Relaxed structures: NbWS2Se2

One point defect at a time was put into NbWS2Se2: W-on-Nb antisite; W vacancy; O interstitial. The perfect cell has 24 atoms. Its lattice was held, and the atoms relaxed.

A neutral W vacancy in NbWS2Se2 (P-6m2), 24-atom cell, relaxed in PBE+D3(BJ) (VASP):
{"group": "P-6m2", "cell": {"a": 6.55, "c": 12.41}, "sites": [["Nb", "1d", "1/3", "2/3", 0.5], ["Nb", "3k", 0.331, 0.1655, 0.5], ["S", "2h", "1/3", "2/3", 0.1195], ["S", "6n", 0.3223, 0.1612, 0.1242], ["Se", "2i", "2/3", "1/3", 0.3607], ["Se", "6n", 0.1669, 0.3339, 0.359], ["W", "3j", 0.1583, 0.3167, 0]]}

A neutral O interstitial in NbWS2Se2 (P-6m2), 24-atom cell, relaxed in PBE+D3(BJ) (VASP):
{"group": "P-6m2", "cell": {"a": 6.55, "c": 12.41}, "sites": [["Nb", "1c", "1/3", "2/3", 0], ["Nb", "3j", 0.3454, 0.1727, 0], ["O", "1a", 0, 0, 0], ["S", "2h", "1/3", "2/3", 0.3767], ["S", "6n", 0.3331, 0.1666, 0.3767], ["Se", "2i", "2/3", "1/3", 0.1435], ["Se", "6n", 0.1729, 0.3459, 0.1479], ["W", "1f", "2/3", "1/3", 0.5], ["W", "3k", 0.1668, 0.3336, 0.5]]}
